Trigonal Sn2HgSe3 from first principles

This crystal was built from Pt2HgSe3 (P-3m1) by replacing Pt by Sn.

The geometry is from PBE (Quantum ESPRESSO, 60 Ry cutoff) under symmetry constraints. Values from the machine-learned potential PET-OMat-S follow a separate relaxation.

Computing times, on virtual CPUs of a shared server
Method | k-points | One run
PBE (Quantum ESPRESSO) | 5×5×6 | 4.5 min on 8 CPUs
PET-OMat-S | n/a | under 1 s on 1 CPU
One run is the wall time to compute the 12-atom cell from scratch, at fixed geometry with those k-points, plus any analysis of its bands, orbitals and charges, which differs between methods.

A machine-learned potential finds that this structure, once disturbed, distorts and gains at least 27 meV per atom. The density of states is a broadened average over interpolated bands, and can be 20% or more from the value at the Fermi level itself.

Property | Method and value
Formation energy (eV/atom) | PBE gives −0.198, PET-OMat-S gives −0.205
Volume per atom (Å³) | PBE gives 26.29, PET-OMat-S gives 26.76
Bulk modulus (GPa) | PET-OMat-S gives 36
Density of states within 0.4 eV of E_F (states/eV per atom) | PBE gives 0.50

It has no band gap in PBE.

At 0 K, PET-OMat-S finds it unstable, with imaginary vibration at the zone centre (down to 38i cm⁻¹).

The crystal is trigonal (P-3m1). Its primitive cell in fractional coordinates:
a, b, c = 8.174, 8.174, 5.451 Å; α, β, γ = 90°, 90°, 120°
Se 0.8277 0.6555 0.7013
Se 0.8277 0.1723 0.7013
Se 0.3445 0.1723 0.7013
Se 0.1723 0.3445 0.2987
Se 0.1723 0.8277 0.2987
Se 0.6555 0.8277 0.2987
Sn 0 0 0
Sn 0.5 0.5 0
Sn 0 0.5 0
Sn 0.5 0 0
Hg 0.3333 0.6667 0.6429
Hg 0.6667 0.3333 0.3571